Trigonal Ti2CoNiSi2 from first principles

The starting structure is that of CoSi2 (Fm-3m), with 1/2 of the Si replaced by Ti and 1/2 of the Co replaced by Ni in one ordered arrangement.

How was it computed?
We optimised the atoms and lattice with plane-wave r2SCAN in our DFT code, keeping the symmetry. For comparison we relaxed it with the hybrid HSE06 (our DFT code) and PBEsol (our DFT code).

Computing times, on virtual CPUs of a shared AMD EPYC server
Method | k-points | One run
r2SCAN (our DFT code) | 10×10×10 | 81 s on 1 CPU
r2SCAN (VASP) | 10×10×10 | not given
PBEsol (our DFT code) | 10×10×10 | 48 s on 1 CPU
r2SCAN (our DFT code, second run) | 10×10×10 | 52 s on 1 CPU
OFR2 (VASP) | 10×10×10 | not given
HSE06 (our DFT code) | 8×8×8 | 90 s on 6 CPUs
RPA@r2SCAN (VASP) | n/a | not given
One run is the wall time to compute the 6-atom cell from scratch, at fixed geometry with those k-points, plus any analysis of its bands, orbitals and charges, which differs between methods. The RPA's time for a cell covers about twenty starts of its program, on the primitive cell and several k-meshes, which count as one run.

The properties listed below are for a state with no moment on Co or Ni. HSE06 tends to make a metal's bands too wide and its moments too large, so a GGA is often nearer to measurement. The density of states is a broadened average over interpolated bands, and can be 20% or more from the value at the Fermi level itself.

Where are the atoms?
{"space_group": "R3m (No. 160, hexagonal axes)", "abc_angstrom": [3.854, 3.854, 20.294], "angles": [90, 90, 120], "sites": [["Si", "3a", 0, 0, 0.3806], ["Si", "3a", 0, 0, 0.1218], ["Ti", "3a", 0, 0, 0.8673], ["Ti", "3a", 0, 0, 0.6299], ["Co", "3a", 0, 0, 0.4945], ["Ni", "3a", 0, 0, 0.0059]]}

What is known of its stability?
At 0 K, the machine-learned potential PET-OMat-S finds no imaginary vibration in a supercell of 24 atoms. The RPA's numerical error is about 5 meV per atom in a crystal with a clear gap and 15 in one without, or at times three times that, so it doesn't resolve smaller differences. Its formation energies count from magnetic elements whose own energies can be 0.1 to 0.2 eV per atom off. In RPA@r2SCAN (VASP), at the r2SCAN geometry, this crystal's formation energy from the elements is −0.267 eV/atom.

What does the calculation predict?
Property | r2SCAN | HSE06 | PBEsol
Formation energy (eV/atom) | −0.365 | −0.295 | −0.430
Volume per atom (Å³) | 14.50 | 14.35 | 14.31
Density of states at E_F (states/eV per atom) | 0.61 | 0.52 | 0.67

It has no band gap in r2SCAN. It has none in HSE06 either.